Relaxed structures: Ni3Al

In Ni3Al, every Al atom was replaced by Si, Fe or Ga. Each began in the structure of Ni3Al, and the atoms and the lattice relaxed within its symmetry.

Ni3Al (Pm-3m), spin-polarized, relaxed in RPBE (Quantum ESPRESSO):
{"group": "Pm-3m", "cell": {"a": 3.598}, "sites": [["Al", "1a", 0, 0, 0], ["Ni", "3c", 0, 0.5, 0.5]]}

Ni3Al (Pm-3m), spin-polarized, relaxed in LAK (VASP):
{"group": "Pm-3m", "cell": {"a": 3.578}, "sites": [["Al", "1a", 0, 0, 0], ["Ni", "3c", 0, 0.5, 0.5]]}

Ni3Ga (Pm-3m), spin-polarized, relaxed in RPBE (Quantum ESPRESSO):
{"group": "Pm-3m", "cell": {"a": 3.616}, "sites": [["Ga", "1a", 0, 0, 0], ["Ni", "3c", 0, 0.5, 0.5]]}

Ni3Ga (Pm-3m), spin-polarized, relaxed in LAK (VASP):
{"group": "Pm-3m", "cell": {"a": 3.601}, "sites": [["Ga", "1a", 0, 0, 0], ["Ni", "3c", 0, 0.5, 0.5]]}

Ni3Fe (Pm-3m), held on the lattice of Ni3Al, spin-polarized, relaxed in PBEsol (VASP):
{"group": "Pm-3m", "cell": {"a": 3.519}, "sites": [["Fe", "1a", 0, 0, 0], ["Ni", "3c", 0, 0.5, 0.5]]}
